Tetragonal NbW8 from first principles

The starting structure is a calculated one from the Open Quantum Materials Database.

Method
r2SCAN: meta-GGA DFT (our DFT code), gave the structure
PBEsol: plane-wave DFT (our DFT code), relaxed for itself
PET-OMat-S: machine-learned potential, relaxed for itself
HSE12: hybrid DFT (our DFT code), at the r2SCAN geometry

Computing times, on virtual CPUs of a shared AMD EPYC server
Method | k-points | One run
r2SCAN (our DFT code) | 10×10×10 | 88 s on 1 CPU
r2SCAN (VASP) | 10×10×10 | not given
PBEsol (our DFT code) | 10×10×10 | 61 s on 1 CPU
r2SCAN+SOC (our DFT code) | 10×10×10 | 89 s on 4 CPUs
HSE06 (our DFT code) | 10×10×10 | 66 s on 16 CPUs
HSE12 (our DFT code) | 10×10×10 | 74 s on 16 CPUs
PET-OMat-S | n/a | under 1 s on 1 CPU
One run is the wall time to compute the 9-atom cell from scratch, at fixed geometry with those k-points, plus any analysis of its bands, orbitals and charges, which differs between methods.

HSE12 tends to make a metal's bands too wide and its moments too large, so a GGA is often nearer to measurement. HSE12 is a refit of the screened hybrid HSE06, with more exact exchange. The density of states is a broadened average over interpolated bands, and can be 20% or more from the value at the Fermi level itself.

Structure
data_NbW8
_symmetry_space_group_name_H-M 'I4/mmm'
_symmetry_Int_Tables_number 139
_cell_length_a 9.546
_cell_length_b 9.546
_cell_length_c 3.182
_cell_angle_alpha 90
_cell_angle_beta 90
_cell_angle_gamma 90
loop_
_atom_site_label
_atom_site_fract_x
_atom_site_fract_y
_atom_site_fract_z
Nb1 0 0 0
W1 0.3314 0.3314 0
W2 0 0.3342 0

Properties
Property | Method and value
Formation energy (eV/atom) | r2SCAN gives −0.029, PBEsol gives −0.031, PET-OMat-S gives −0.027
Volume per atom (Å³) | r2SCAN gives 16.11, PBEsol gives 15.86, PET-OMat-S gives 16.37
Bulk modulus (GPa) | PBEsol gives 306, PET-OMat-S gives 279
Density of states at E_F (states/eV per atom) | r2SCAN gives 0.38, PBEsol gives 0.42, HSE12 gives 0.29
Shear modulus (GPa) | PBEsol gives 147, PET-OMat-S gives 125
Debye temperature from elasticity (K) | PBEsol gives 376, PET-OMat-S gives 349
Highest phonon at Γ (cm⁻¹) | PBEsol gives 254, PET-OMat-S gives 247

It has no band gap in r2SCAN, and the states at the Fermi level are mainly W d. It has none in HSE06 or HSE12 either.

Stability
At 0 K, PBEsol finds no imaginary vibration at the zone centre.